Relaxed structures: Si3N4

Biaxial strain was applied to Si3N4 in the (110) plane. Positive strain is tensile. The atoms and the rest of the lattice relaxed, so that the only stress is the imposed one.

Si3N4 (Fd-3m), -1.6% biaxial strain in the (110) plane, relaxed in r2SCAN (VASP):
{"group": "Imma", "cell": {"a": 5.379, "b": 5.495, "c": 7.608}, "sites": [["N", "8h", 0, 0.0152, 0.2569], ["N", "8i", 0.235, 0.25, 0.4935], ["Si", "4b", 0, 0, 0.5], ["Si", "4c", 0.25, 0.25, 0.25], ["Si", "4e", 0, 0.25, 0.874]]}

Si3N4 (Fd-3m), -1.6% biaxial strain in the (110) plane, relaxed in PBEsol (VASP):
{"group": "Imma", "cell": {"a": 5.39, "b": 5.509, "c": 7.623}, "sites": [["N", "8h", 0, 0.0153, 0.2568], ["N", "8i", 0.2348, 0.25, 0.4935], ["Si", "4b", 0, 0, 0.5], ["Si", "4c", 0.25, 0.25, 0.25], ["Si", "4e", 0, 0.25, 0.8738]]}

Si3N4 (Fd-3m), -0.8% biaxial strain in the (110) plane, relaxed in r2SCAN (VASP):
{"group": "Imma", "cell": {"a": 5.423, "b": 5.48, "c": 7.669}, "sites": [["N", "8h", 0, 0.015, 0.2572], ["N", "8i", 0.2352, 0.25, 0.493], ["Si", "4b", 0, 0, 0.5], ["Si", "4c", 0.25, 0.25, 0.25], ["Si", "4e", 0, 0.25, 0.8745]]}

Si3N4 (Fd-3m), -0.8% biaxial strain in the (110) plane, relaxed in PBEsol (VASP):
{"group": "Imma", "cell": {"a": 5.434, "b": 5.493, "c": 7.685}, "sites": [["N", "8h", 0, 0.0151, 0.2571], ["N", "8i", 0.235, 0.25, 0.493], ["Si", "4b", 0, 0, 0.5], ["Si", "4c", 0.25, 0.25, 0.25], ["Si", "4e", 0, 0.25, 0.8745]]}

Si3N4 (Fd-3m), +0.8% biaxial strain in the (110) plane, relaxed in r2SCAN (VASP):
{"group": "Imma", "cell": {"a": 5.454, "b": 5.511, "c": 7.793}, "sites": [["N", "8h", 0, 0.0148, 0.2578], ["N", "8i", 0.2353, 0.25, 0.4924], ["Si", "4b", 0, 0, 0.5], ["Si", "4c", 0.25, 0.25, 0.25], ["Si", "4e", 0, 0.25, 0.8746]]}

Si3N4 (Fd-3m), +0.8% biaxial strain in the (110) plane, relaxed in PBEsol (VASP):
{"group": "Imma", "cell": {"a": 5.464, "b": 5.521, "c": 7.808}, "sites": [["N", "8h", 0, 0.0149, 0.2579], ["N", "8i", 0.2353, 0.25, 0.4923], ["Si", "4b", 0, 0, 0.5], ["Si", "4c", 0.25, 0.25, 0.25], ["Si", "4e", 0, 0.25, 0.8745]]}

Si3N4 (Fd-3m), +1.6% biaxial strain in the (110) plane, relaxed in r2SCAN (VASP):
{"group": "Imma", "cell": {"a": 5.443, "b": 5.554, "c": 7.855}, "sites": [["N", "8h", 0, 0.015, 0.2582], ["N", "8i", 0.2354, 0.25, 0.4923], ["Si", "4b", 0, 0, 0.5], ["Si", "4c", 0.25, 0.25, 0.25], ["Si", "4e", 0, 0.25, 0.8742]]}

Si3N4 (Fd-3m), +1.6% biaxial strain in the (110) plane, relaxed in PBEsol (VASP):
{"group": "Imma", "cell": {"a": 5.452, "b": 5.565, "c": 7.87}, "sites": [["N", "8h", 0, 0.0149, 0.2583], ["N", "8i", 0.2354, 0.25, 0.4922], ["Si", "4b", 0, 0, 0.5], ["Si", "4c", 0.25, 0.25, 0.25], ["Si", "4e", 0, 0.25, 0.8741]]}

Si3N4 (Fd-3m), +1.6% biaxial strain in the (110) plane, other dimensions held, relaxed in r2SCAN (VASP):
{"group": "Imma", "cell": {"a": 5.467, "b": 5.554, "c": 7.855}, "sites": [["N", "8h", 0, 0.0151, 0.2581], ["N", "8i", 0.2353, 0.25, 0.4923], ["Si", "4b", 0, 0, 0.5], ["Si", "4c", 0.25, 0.25, 0.25], ["Si", "4e", 0, 0.25, 0.8744]]}

Si3N4 (Fd-3m), +1.6% biaxial strain in the (110) plane, other dimensions held, relaxed in PBEsol (VASP):
{"group": "Imma", "cell": {"a": 5.478, "b": 5.565, "c": 7.87}, "sites": [["N", "8h", 0, 0.0151, 0.2581], ["N", "8i", 0.2352, 0.25, 0.4922], ["Si", "4b", 0, 0, 0.5], ["Si", "4c", 0.25, 0.25, 0.25], ["Si", "4e", 0, 0.25, 0.8743]]}
